AgSnGaF6 (P3)

AgSnGaF6 was built from InSnGaF6 (P3) by replacing In by Ag.

How was it computed?
We optimised the atoms and lattice with plane-wave rVV10 in our DFT code, keeping the symmetry. We then ran the hybrid HSE06 (our DFT code) on the result. For comparison we relaxed it with r2SCAN+rVV10 (our DFT code).

Computing times, on virtual CPUs of a shared AMD EPYC server
Method | k-points | One run
rVV10 (our DFT code) | 6×6×6 | 32 s on 1 CPU
r2SCAN+rVV10 (our DFT code) | 6×6×6 | 27 s on 1 CPU
TASK (VASP) | 6×6×6 | not given
ωB97X (VASP) | 4×4×4 | not given
HSE06 (our DFT code) | 6×6×6 | 64 s on 4 CPUs
HSE06+BSE (VASP) | 7×7×7 | not given
One run is the wall time to compute the 9-atom cell from scratch, at fixed geometry with those k-points, plus any analysis of its bands, orbitals and charges, which differs between methods. The time of a method with +BSE in its name includes its semilocal bands and screening, but not the run whose gap it borrows.

The geometry comes from the rVV10 functional, which tends to make lattice constants too large, by up to about 3%.

Where are the atoms?
data_AgSnGaF6
_symmetry_space_group_name_H-M 'P3'
_symmetry_Int_Tables_number 143
_cell_length_a 5.675
_cell_length_b 5.675
_cell_length_c 4.454
_cell_angle_alpha 90
_cell_angle_beta 90
_cell_angle_gamma 120
loop_
_atom_site_label
_atom_site_fract_x
_atom_site_fract_y
_atom_site_fract_z
F1 0.4311 0.0003 0.2128
F2 0.2445 0.3477 0.6678
Ga1 0.3333 0.6667 0.429
Ag1 0 0 0.087
Sn1 0.6667 0.3333 0.6178

What does the calculation predict?
Property | rVV10 | HSE06 | r2SCAN+rVV10
Band gap (eV) | 3.40 | 5.07 | 4.10
Formation energy (eV/atom) | −2.235 | n/a | −2.355
Volume per atom (Å³) | 13.80 | n/a | 13.08
Bulk modulus (GPa) | 29 | n/a | 40
Harmonic-mean electron mass (m_e) | 1.335 | 0.826 | n/a

In rVV10 the gap is indirect; the valence edge is mainly Ag d. ωB97X typically makes a semiconductor's gap 4.2 eV too wide. The hybrid ωB97X in the program VASP disagrees on the band gap, giving 9.88 eV. Local-orbital LDA in the program SIESTA disagrees on the volume per atom, giving 12.04 Å³. Excitons were added by the Bethe-Salpeter equation (HSE06+BSE, in VASP), on PBEsol bands moved rigidly to the gap of HSE06. In tests, such excitons' binding energies lay up to 35% above those of published calculations. The ions are held still. In a polar crystal their screening weakens the real binding, at times severalfold if it is well under 1 eV. The equation's k-mesh and limited bands can put its refractive index 5% off, or 10% near the absorption edge. HSE06's gap is often 1 to 3 eV too narrow in a wide-gap crystal, and about 1 eV in a thin film, which puts the excitons too low by as much, and an index up to 15% too high. In HSE06+BSE, the lowest direct exciton's binding energy is 2.12 eV, the lowest bright exciton's energy is 4.46 eV and the mean refractive index at 589 nm is 1.87. The binding energy counts from the smallest direct gap, and that exciton is dark or weak.

What is known of its stability?
At 0 K, rVV10 finds no imaginary vibration at the zone centre.